Relaxed structures: WMo2Se2Te4

One point defect at a time was put into WMo2Se2Te4: Mo vacancy; Mo-on-W antisite; H interstitial. The perfect cell has 36 atoms. Its lattice was held, and the atoms relaxed.

A neutral Mo vacancy in WMo2Se2Te4 (P-6m2), 36-atom cell, relaxed in r2SCAN+rVV10:
{"group": "P3m1", "cell": {"a": 6.902, "c": 21.532}, "sites": [["Mo", "1a", 0, 0, 0.6824], ["Mo", "3d", 0.0415, 0.5207, 0.3182], ["Mo", "3d", 0.5004, 0.0007, 0.6825], ["Se", "1a", 0, 0, 0.0742], ["Se", "1a", 0, 0, 0.924], ["Se", "3d", 0.0003, 0.5002, 0.9241], ["Se", "3d", 0.5005, 0.001, 0.0741], ["Te", "1b", "1/3", "2/3", 0.2233], ["Te", "1b", "1/3", "2/3", 0.4133], ["Te", "1b", "1/3", "2/3", 0.5982], ["Te", "1b", "1/3", "2/3", 0.7673], ["Te", "3d", 0.3307, 0.1654, 0.2387], ["Te", "3d", 0.3332, 0.1666, 0.7675], ["Te", "3d", 0.3333, 0.1666, 0.5974], ["Te", "3d", 0.3336, 0.1668, 0.3985], ["W", "1b", "1/3", "2/3", 0.9993], ["W", "3d", 0.3332, 0.1666, 0.999]]}

A neutral Mo vacancy in WMo2Se2Te4 (P-6m2), 36-atom cell, relaxed in rVV10:
{"group": "P3m1", "cell": {"a": 7.013, "c": 21.473}, "sites": [["Mo", "1a", 0, 0, 0.6813], ["Mo", "3d", 0.0405, 0.5203, 0.3193], ["Mo", "3d", 0.5005, 0.0011, 0.6814], ["Se", "1a", 0, 0, 0.0759], ["Se", "1a", 0, 0, 0.9225], ["Se", "3d", 0.0004, 0.5002, 0.9226], ["Se", "3d", 0.5006, 0.0012, 0.0757], ["Te", "1b", "1/3", "2/3", 0.2226], ["Te", "1b", "1/3", "2/3", 0.4161], ["Te", "1b", "1/3", "2/3", 0.5957], ["Te", "1b", "1/3", "2/3", 0.7678], ["Te", "3d", 0.3305, 0.1652, 0.2382], ["Te", "3d", 0.3331, 0.1666, 0.768], ["Te", "3d", 0.3332, 0.1666, 0.5944], ["Te", "3d", 0.3335, 0.1668, 0.4014], ["W", "1b", "1/3", "2/3", 0.9994], ["W", "3d", 0.3331, 0.1666, 0.9991]]}

A neutral Mo-on-W antisite in WMo2Se2Te4 (P-6m2), 36-atom cell, relaxed in r2SCAN+rVV10:
{"group": "P-6m2", "cell": {"a": 6.902, "c": 21.532}, "sites": [["Mo", "1c", "1/3", "2/3", 0], ["Mo", "2g", 0, 0, 0.3166], ["Mo", "6n", 0, 0.5, 0.3166], ["Se", "2g", 0, 0, 0.0748], ["Se", "6n", 0.5005, 0.0009, 0.075], ["Te", "2h", "1/3", "2/3", 0.2316], ["Te", "2h", "1/3", "2/3", 0.4015], ["Te", "6n", 0.3333, 0.1667, 0.2316], ["Te", "6n", 0.3333, 0.1667, 0.4015], ["W", "3j", 0.3349, 0.1674, 0]]}

A neutral Mo-on-W antisite in WMo2Se2Te4 (P-6m2), 36-atom cell, relaxed in rVV10:
{"group": "P-6m2", "cell": {"a": 7.013, "c": 21.473}, "sites": [["Mo", "1a", 0, 0, 0], ["Mo", "2i", "2/3", "1/3", 0.3179], ["Mo", "6n", 0.1667, 0.3333, 0.3179], ["Se", "2i", "2/3", "1/3", 0.0763], ["Se", "6n", 0.1671, 0.3341, 0.0766], ["Te", "2g", 0, 0, 0.2313], ["Te", "2g", 0, 0, 0.4045], ["Te", "6n", 0, 0.5, 0.2313], ["Te", "6n", 0, 0.5, 0.4045], ["W", "3j", 0.0016, 0.5008, 0]]}

A neutral H interstitial in WMo2Se2Te4 (P-6m2), 36-atom cell, spin-polarized, relaxed in r2SCAN+rVV10:
37
Lattice="6.9018 0 0 -3.4509 5.9771 0 0 0 21.5324" pbc="T T T"
W 1.679 2.962 0.045
W 5.13 2.962 0.045
W -0.046 5.95 0.045
W 3.404 5.951 0.045
Se -0.046 1.966 1.661
Se 3.404 1.965 1.661
Se -1.772 4.954 1.661
Se 1.679 4.954 1.661
Te 5.099 2.974 4.995
Te -0.104 5.917 4.996
Te 3.399 5.917 4.995
Te 1.647 2.944 5.072
H 5.098 0.951 6.88
Mo -0.121 1.922 6.881
Mo 3.415 1.923 6.881
Mo -1.804 4.936 6.881
Mo 1.648 4.985 6.881
Te 1.647 2.943 8.689
Te 5.097 2.973 8.766
Te -0.105 5.917 8.766
Te 3.398 5.917 8.766
Te 1.713 2.982 12.928
Te 5.164 2.982 12.931
Te -0.012 5.97 12.93
Te 3.439 5.97 12.931
Mo -0.012 1.986 14.759
Mo 3.437 1.986 14.759
Mo -1.738 4.974 14.759
Mo 1.713 4.973 14.759
Te 1.712 2.981 16.589
Te 5.163 2.981 16.588
Te -0.013 5.97 16.588
Te 3.438 5.97 16.588
Se -0.046 1.966 19.962
Se 3.405 1.966 19.962
Se -1.771 4.954 19.961
Se 1.68 4.955 19.962

A neutral H interstitial in WMo2Se2Te4 (P-6m2), 36-atom cell, spin-polarized, relaxed in rVV10:
37
Lattice="7.013 0 0 -3.5065 6.0734 0 0 0 21.4733" pbc="T T T"
W 1.706 3.01 0.042
W 5.213 3.009 0.042
W -0.047 6.046 0.042
W 3.459 6.046 0.042
Se -0.047 1.997 1.687
Se 3.459 1.997 1.687
Se -1.801 5.034 1.686
Se 1.706 5.033 1.687
Te 5.181 3.021 4.968
Te -0.105 6.013 4.969
Te 3.453 6.013 4.968
Te 1.674 2.991 5.052
H 5.18 0.966 6.887
Mo -0.126 1.952 6.886
Mo 3.473 1.953 6.886
Mo -1.833 5.015 6.886
Mo 1.674 5.068 6.886
Te 1.673 2.99 8.722
Te 5.179 3.021 8.806
Te -0.107 6.012 8.805
Te 3.452 6.012 8.806
Te 1.741 3.03 12.831
Te 5.248 3.03 12.836
Te -0.012 6.067 12.836
Te 3.494 6.067 12.836
Mo -0.011 2.018 14.695
Mo 3.492 2.018 14.695
Mo -1.766 5.054 14.695
Mo 1.741 5.052 14.695
Te 1.74 3.029 16.555
Te 5.247 3.029 16.554
Te -0.013 6.066 16.554
Te 3.493 6.066 16.554
Se -0.047 1.998 19.87
Se 3.46 1.998 19.87
Se -1.8 5.034 19.87
Se 1.707 5.034 19.87
